KSbF6 (R-3)

KSbF6 was modelled from CsUF6 (R-3) by replacing Cs by K, then replacing U by Sb.

How was it computed?
The geometry is from PBEsol (our DFT code, 420 eV cutoff) under symmetry constraints. Values from the hybrid HSE06 (our DFT code) and the machine-learned potential SevenNet-l3i5 follow a separate relaxation.

Computing times, on virtual CPUs of a shared AMD EPYC server
Method | k-points | One run
PBEsol (our DFT code) | 5×5×5 | 10 s on 1 CPU
r2SCAN (VASP) | 5×5×5 | not given
HISS (our DFT code) | 3×3×3 | 63 s on 1 CPU
HSE06 (our DFT code) | 3×3×3 | 58 s on 1 CPU
SevenNet-l3i5 | n/a | under 1 s on 1 CPU
One run is the wall time to compute the 8-atom cell from scratch, at fixed geometry with those k-points, plus any analysis of its bands, orbitals and charges, which differs between methods. Semilocal runs correct the energies, forces and stresses of HISS (our DFT code) and HSE06 (our DFT code) for a coarse k-mesh, and a single run's time leaves them out.

Spin-orbit coupling is left out of the properties listed below, though the crystal holds Sb. The HSE06 k-mesh is coarse, which can put its gap about 0.05 eV off.

Where are the atoms?
The crystal is trigonal (R-3). Its primitive cell in extended XYZ format, in Å:
8
Lattice="3.7868 2.1863 2.5208 -3.7868 2.1863 2.5208 0 -4.3726 2.5208" pbc="T T T"
F 2.329 1.711 3.654
F 0.318 -2.872 3.654
F 2.646 -1.161 3.909
F -0.318 2.872 3.909
F -2.329 -1.711 3.909
F -2.646 1.161 3.654
K 0 0 3.781
Sb 0 0 0

What is known of its stability?
At 0 K, PBEsol finds no imaginary vibration at the zone centre, though SevenNet-l3i5 finds a vibration that is very soft or unstable.

What does the calculation predict?
Property | Method and value
Band gap (eV) | PBEsol gives 5.00, HSE06 gives 7.63
Formation energy (eV/atom) | PBEsol gives −2.552, HSE06 gives −2.651, SevenNet-l3i5 gives −2.623
Volume per atom (Å³) | PBEsol gives 15.65, HSE06 gives 16.33, SevenNet-l3i5 gives 16.53
Bulk modulus (GPa) | PBEsol gives 14, HSE06 gives 12, SevenNet-l3i5 gives 14

In PBEsol the gap is direct; the valence edge is mainly F p; the conduction edge is mainly Sb s and F p.

What has been measured?
A sample of this composition has been made, with a cell that fits P42/mcm (quoted by Mazej et al., 2007).